Ti2NbVN4 (Pmmm)

The starting structure is that of TiN (Fm-3m), with 1/4 of the Ti replaced by Nb and 1/4 of the Ti replaced by V in one ordered arrangement.

Structure relaxed by r2SCAN in the program VASP. Relaxed separately: the machine-learned potential PET-OMat-S and PBE (VASP).

Computing times, on virtual CPUs of a shared server
Method | k-points | One run
r2SCAN (VASP) | 14×10×7 | not given
r2SCAN (GPAW) | 14×10×7 | 8.4 min on 8 CPUs
PBE (VASP) | 14×10×7 | not given
r2SCAN+rVV10 (VASP) | 14×10×7 | not given
PET-OMat-S | n/a | under 1 s on 1 CPU
One run is the wall time to compute the 8-atom cell from scratch, at fixed geometry with those k-points, plus any analysis of its bands, orbitals and charges, which differs between methods.

The density of states is a broadened average over interpolated bands, and can be 20% or more from the value at the Fermi level itself. The k-mesh alone can make changes of about 3% in the density of states, so its trend here is hardly resolved.

Property | Method and value
Formation energy (eV/atom) | r2SCAN gives −1.564, PET-OMat-S gives −1.354, PBE gives −1.314
Bulk modulus (GPa) | PET-OMat-S gives 274
Density of states within 0.4 eV of E_F (states/eV per atom) | r2SCAN gives 0.56, PBE gives 0.60

At 0 K, PET-OMat-S finds a vibration that is very soft or unstable.

The crystal is orthorhombic (Pmmm). Its primitive cell in extended XYZ format, in Å:
8
Lattice="3.0015 0 0 0 4.2691 0 0 0 6.0213" pbc="T T T"
N 0 2.135 4.587
N 1.501 0 3.011
N 0 2.135 1.435
N 1.501 0 0
Ti 0 0 4.571
Ti 0 0 1.45
V 1.501 2.135 0
Nb 1.501 2.135 3.011